Relaxed structures: Cu

In pure Cu, one Cu atom in 27 was replaced by Si or Pb. All runs used one cell of 27 atoms, in which the atoms and the lattice relaxed.

Si substituting for Cu in Cu (Fm-3m), 1 in 27, relaxed in PBEsol (GPAW):
{"group": "Fm-3m", "cell": {"a": 10.743}, "sites": [["Cu", "24e", 0, 0, 0.3344], ["Cu", "32f", 0.1667, 0.1667, 0.3333], ["Cu", "48h", 0, 0.1664, 0.1664], ["Si", "4a", 0, 0, 0]]}

Pb substituting for Cu in Cu (Fm-3m), 1 in 27, relaxed in PBEsol (GPAW):
{"group": "Fm-3m", "cell": {"a": 10.889}, "sites": [["Cu", "24e", 0, 0, 0.3344], ["Cu", "32f", 0.1666, 0.1666, 0.3334], ["Cu", "48h", 0, 0.1718, 0.1718], ["Pb", "4a", 0, 0, 0]]}
